Relaxed structures: LaAgOSe

One point defect at a time was put into LaAgOSe: Se vacancy; La interstitial; He interstitial. The perfect cell has 32 atoms. Its lattice was held, and the atoms relaxed.

LaAgOSe (P4/nmm), relaxed in r2SCAN+D3(BJ):
{"group": "P4/nmm", "origin": 2, "cell": {"a": 4.111, "c": 9.315}, "sites": [["Ag", "2a", 0.25, 0.75, 0], ["La", "2c", 0.25, 0.25, 0.3703], ["O", "2b", 0.25, 0.75, 0.5], ["Se", "2c", 0.25, 0.25, 0.8029]]}

A neutral Se vacancy in LaAgOSe (P4/nmm), 32-atom cell, relaxed in r2SCAN:
{"group": "I4mm", "cell": {"a": 8.257, "c": 18.838}, "sites": [["Ag", "8d", 0, 0.2316, 0.6143], ["Ag", "8d", 0, 0.2541, 0.1283], ["La", "2a", 0, 0, 0.3132], ["La", "2a", 0, 0, 0.8064], ["La", "4b", 0, 0.5, 0.3116], ["La", "8c", 0.2456, 0.2456, 0.9396], ["O", "8d", 0, 0.2487, 0.8744], ["O", "8d", 0, 0.249, 0.38], ["Se", "2a", 0, 0, 0.029], ["Se", "4b", 0, 0.5, 0.0293], ["Se", "8c", 0.2497, 0.2497, 0.2241]]}

A neutral Se vacancy in LaAgOSe (P4/nmm), 32-atom cell, relaxed in PBEsol:
{"group": "I4mm", "cell": {"a": 8.183, "c": 18.309}, "sites": [["Ag", "8d", 0, 0.2337, 0.6158], ["Ag", "8d", 0, 0.2536, 0.1276], ["La", "2a", 0, 0, 0.3115], ["La", "2a", 0, 0, 0.8051], ["La", "4b", 0, 0.5, 0.3102], ["La", "8c", 0.246, 0.246, 0.9412], ["O", "8d", 0, 0.2487, 0.8745], ["O", "8d", 0, 0.2489, 0.3797], ["Se", "2a", 0, 0, 0.0286], ["Se", "4b", 0, 0.5, 0.0289], ["Se", "8c", 0.2498, 0.2498, 0.7238]]}

A neutral Se vacancy in LaAgOSe (P4/nmm), 32-atom cell, relaxed in r2SCAN+D3(BJ):
{"group": "I4mm", "cell": {"a": 8.222, "c": 18.629}, "sites": [["Ag", "8d", 0, 0.2317, 0.614], ["Ag", "8d", 0, 0.2541, 0.1283], ["La", "2a", 0, 0, 0.3124], ["La", "2a", 0, 0, 0.806], ["La", "4b", 0, 0.5, 0.311], ["La", "8c", 0.2459, 0.2459, 0.9406], ["O", "8d", 0, 0.2488, 0.38], ["O", "8d", 0, 0.2488, 0.8747], ["Se", "2a", 0, 0, 0.0289], ["Se", "4b", 0, 0.5, 0.0289], ["Se", "8c", 0.2498, 0.2498, 0.7241]]}

A neutral He interstitial in LaAgOSe (P4/nmm), 32-atom cell, relaxed in r2SCAN:
{"group": "I4mm", "cell": {"a": 8.257, "c": 18.838}, "sites": [["Ag", "8d", 0, 0.2461, 0.6257], ["Ag", "8d", 0, 0.2643, 0.1207], ["He", "2a", 0, 0, 0.1935], ["La", "2a", 0, 0, 0.3172], ["La", "2a", 0, 0, 0.8096], ["La", "4b", 0, 0.5, 0.311], ["La", "8c", 0.248, 0.248, 0.9397], ["O", "8d", 0, 0.2493, 0.8747], ["O", "8d", 0, 0.2517, 0.3766], ["Se", "2a", 0, 0, 0.0293], ["Se", "2a", 0, 0, 0.526], ["Se", "4b", 0, 0.5, 0.0233], ["Se", "8c", 0.249, 0.249, 0.2224]]}

A neutral He interstitial in LaAgOSe (P4/nmm), 32-atom cell, relaxed in PBEsol:
{"group": "I4mm", "cell": {"a": 8.183, "c": 18.309}, "sites": [["Ag", "8d", 0, 0.2462, 0.6254], ["Ag", "8d", 0, 0.2643, 0.1203], ["He", "2a", 0, 0, 0.1936], ["La", "2a", 0, 0, 0.3173], ["La", "2a", 0, 0, 0.808], ["La", "4b", 0, 0.5, 0.3095], ["La", "8c", 0.2476, 0.2476, 0.9415], ["O", "8d", 0, 0.2492, 0.8747], ["O", "8d", 0, 0.2523, 0.377], ["Se", "2a", 0, 0, 0.0293], ["Se", "2a", 0, 0, 0.5254], ["Se", "4b", 0, 0.5, 0.0227], ["Se", "8c", 0.2487, 0.2487, 0.2225]]}

A neutral He interstitial in LaAgOSe (P4/nmm), 32-atom cell, relaxed in r2SCAN+D3(BJ):
{"group": "I4mm", "cell": {"a": 8.222, "c": 18.629}, "sites": [["Ag", "8d", 0, 0.2462, 0.6255], ["Ag", "8d", 0, 0.2642, 0.1208], ["He", "2a", 0, 0, 0.1927], ["La", "2a", 0, 0, 0.3169], ["La", "2a", 0, 0, 0.8089], ["La", "4b", 0, 0.5, 0.3102], ["La", "8c", 0.2479, 0.2479, 0.9405], ["O", "8d", 0, 0.2493, 0.8747], ["O", "8d", 0, 0.2519, 0.3767], ["Se", "2a", 0, 0, 0.0291], ["Se", "2a", 0, 0, 0.5256], ["Se", "4b", 0, 0.5, 0.0231], ["Se", "8c", 0.249, 0.249, 0.2227]]}
